Relaxed structures: Sc2InAl2N5

Shear strain was applied to Sc2InAl2N5 between [11-20] and [1-100]. The strain is the decrease of the right angle between them, in hundredths of a radian. Indices refer to the conventional cell of the ordered crystal (R-3m). Only the atoms relaxed in the strained cells.

Sc2InAl2N5 (R-3m), +1.5% shear strain between [11-20] and [1-100], relaxed in PBE (VASP):
{"group": "P-1", "cell": {"a": 3.084, "b": 3.104, "c": 12.824, "alpha": 83.11, "beta": 83.12, "gamma": 60.65}, "sites": [["Al", "2i", 0.0991, 0.1003, 0.7026], ["In", "1h", 0.5, 0.5, 0.5], ["N", "1a", 0, 0, 0], ["N", "2i", 0.2054, 0.201, 0.3847], ["N", "2i", 0.4028, 0.3994, 0.7917], ["Sc", "2i", 0.2986, 0.3002, 0.1042]]}

Sc2InAl2N5 (R-3m), +3% shear strain between [11-20] and [1-100], relaxed in PBE (VASP):
{"group": "P-1", "cell": {"a": 3.064, "b": 3.104, "c": 12.823, "alpha": 83.17, "beta": 83.2, "gamma": 61.29}, "sites": [["Al", "2i", 0.0988, 0.1016, 0.7026], ["In", "1h", 0.5, 0.5, 0.5], ["N", "1a", 0, 0, 0], ["N", "2i", 0.2062, 0.1965, 0.3847], ["N", "2i", 0.403, 0.3962, 0.7917], ["Sc", "2i", 0.2985, 0.3017, 0.1042]]}

Sc2InAl2N5 (R-3m), +4.5% shear strain between [11-20] and [1-100], relaxed in PBE (VASP):
{"group": "P-1", "cell": {"a": 3.044, "b": 3.105, "c": 12.821, "alpha": 83.23, "beta": 83.28, "gamma": 61.95}, "sites": [["Al", "2i", 0.0983, 0.1028, 0.7026], ["In", "1h", 0.5, 0.5, 0.5], ["N", "1a", 0, 0, 0], ["N", "2i", 0.2076, 0.1921, 0.3848], ["N", "2i", 0.4033, 0.3928, 0.7917], ["Sc", "2i", 0.2986, 0.3033, 0.1042]]}
